Relaxed structures: BaZn2P2

One point defect at a time was put into BaZn2P2: P vacancy; Zn vacancy. The perfect cell has 25 atoms. Its lattice was held, and the atoms relaxed.

A neutral P vacancy in BaZn2P2 (I4/mmm), 25-atom cell, relaxed in PBEsol (VASP):
{"group": "I4", "cell": {"a": 8.89, "c": 13.04}, "sites": [["Ba", "2a", 0, 0, 0.597], ["Ba", "8c", 0.1037, 0.6936, 0.1022], ["P", "2a", 0, 0, 0.2321], ["P", "8c", 0.0973, 0.7035, 0.7414], ["P", "8c", 0.1082, 0.6999, 0.4586], ["Zn", "4b", 0, 0.5, 0.3505], ["Zn", "8c", 0.0947, 0.188, 0.8537], ["Zn", "8c", 0.0991, 0.2007, 0.3463]]}

A neutral Zn vacancy in BaZn2P2 (I4/mmm), 25-atom cell, relaxed in PBEsol (VASP):
{"group": "I-4", "cell": {"a": 8.89, "c": 13.04}, "sites": [["Ba", "2a", 0, 0, 0], ["Ba", "8g", 0.0988, 0.6987, 0.4974], ["P", "4e", 0, 0, 0.3572], ["P", "8g", 0.1018, 0.7052, 0.1378], ["P", "8g", 0.1073, 0.6974, 0.8584], ["Zn", "2d", 0, 0.5, 0.75], ["Zn", "8g", 0.0943, 0.1972, 0.7549], ["Zn", "8g", 0.0955, 0.2171, 0.2503]]}
